RbTlSe (R3m)

RbTlSe was built from RbTlS (R3m) by replacing S by Se.

The geometry is from r2SCAN (VASP, 450 eV cutoff) under symmetry constraints. Single-point runs followed with the hybrid HSE06 (VASP). Values from PBEsol (Quantum ESPRESSO) and the machine-learned potential PET-OMAD-S follow a separate relaxation.

Computing times, on virtual CPUs of a shared Intel Xeon server
Method | k-points | One run
r2SCAN (VASP) | 8×8×8 | not given
PBEsol (Quantum ESPRESSO) | 8×8×8 | 3 min on 1 CPU
revTPSS (VASP) | 8×8×8 | not given
MGGAC (VASP) | 8×8×8 | not given
PBE0 (VASP) | 4×4×4 | not given
HSE06 (VASP) | 4×4×4 | not given
PET-OMAD-S | n/a | under 1 s on 1 CPU
One run is the wall time to compute the 3-atom cell from scratch, at fixed geometry with those k-points, plus any analysis of its bands, orbitals and charges, which differs between methods.

Spin-orbit coupling is left out of the properties listed below, though the crystal holds Tl.

The crystal is trigonal (R3m). Its primitive cell in POSCAR format:
RbTlSe
1.0
2.2934 3.9724 0
-2.2934 3.9724 0
0 -2.6482 6.2018
Se Rb Tl
1 1 1
Direct
0.7729 0.7729 0.3187
0.9955 0.9955 0.9865
0.5152 0.5152 0.5457

Rb has 3 Se at 3.36 Å; Tl has 3 Se at 3.00 Å.

Property | r2SCAN | HSE06 | PBEsol | PET-OMAD-S
Band gap (eV) | 1.73 | 2.01 | 1.44 | n/a
Formation energy (eV/atom) | −0.868 | n/a | −0.693 | −0.694
Volume per atom (Å³) | 37.67 | n/a | 36.02 | 36.10
Bulk modulus (GPa) | n/a | n/a | 16 | 16
Harmonic-mean electron mass (m_e) | 0.494 | n/a | 0.559 | n/a
Harmonic-mean hole mass (m_e) | 0.94 | n/a | 0.84 | n/a
Shear modulus (GPa) | n/a | n/a | 7 | 7
Debye temperature from elasticity (K) | n/a | n/a | 113 | 111

In r2SCAN the gap is indirect; the valence edge is mainly Se p; the conduction edge is mainly Tl p and Se p. PBE0 typically makes a semiconductor's gap 0.5 eV too wide. The hybrid PBE0 in the program VASP disagrees on the band gap, giving 2.64 eV.

At 0 K, r2SCAN finds no imaginary vibration at the zone centre.